Relaxed structures: SrIn2P2

In SrIn2P2, every Sr atom was replaced by Ca or Ba. Each began in the structure of SrIn2P2, and the atoms and the lattice relaxed within its symmetry.

SrIn2P2 (P63/mmc), relaxed in PBEsol (VASP):
{"group": "P6_3/mmc", "cell": {"a": 4.092, "c": 17.74}, "sites": [["In", "4f", "1/3", "2/3", 0.6719], ["P", "4f", "1/3", "2/3", 0.1082], ["Sr", "2a", 0, 0, 0]]}

SrIn2P2 (P63/mmc), relaxed in RPBE (SIESTA):
{"group": "P6_3/mmc", "cell": {"a": 4.208, "c": 18.306}, "sites": [["In", "4f", "1/3", "2/3", 0.672], ["P", "4f", "1/3", "2/3", 0.1081], ["Sr", "2a", 0, 0, 0]]}

CaIn2P2 (P63/mmc), relaxed in PBEsol (VASP):
{"group": "P6_3/mmc", "cell": {"a": 4.019, "c": 17.304}, "sites": [["Ca", "2a", 0, 0, 0], ["In", "4f", "1/3", "2/3", 0.6699], ["P", "4f", "1/3", "2/3", 0.1019]]}

CaIn2P2 (P63/mmc), relaxed in RPBE (SIESTA):
{"group": "P6_3/mmc", "cell": {"a": 4.127, "c": 17.844}, "sites": [["Ca", "2a", 0, 0, 0], ["In", "4f", "1/3", "2/3", 0.67], ["P", "4f", "1/3", "2/3", 0.1019]]}

BaIn2P2 (P63/mmc), relaxed in RPBE (SIESTA):
{"group": "P6_3/mmc", "cell": {"a": 4.293, "c": 18.746}, "sites": [["Ba", "2a", 0, 0, 0], ["In", "4f", "1/3", "2/3", 0.6738], ["P", "4f", "1/3", "2/3", 0.1137]]}

CaIn2P2 (P63/mmc), held on the lattice of SrIn2P2, relaxed in PBEsol (VASP):
{"group": "P6_3/mmc", "cell": {"a": 4.092, "c": 17.74}, "sites": [["Ca", "2a", 0, 0, 0], ["In", "4f", "1/3", "2/3", 0.6699], ["P", "4f", "1/3", "2/3", 0.1029]]}

CaIn2P2 (P63/mmc), held on the lattice of SrIn2P2, relaxed in RPBE (SIESTA):
{"group": "P6_3/mmc", "cell": {"a": 4.208, "c": 18.306}, "sites": [["Ca", "2a", 0, 0, 0], ["In", "4f", "1/3", "2/3", 0.6698], ["P", "4f", "1/3", "2/3", 0.1027]]}
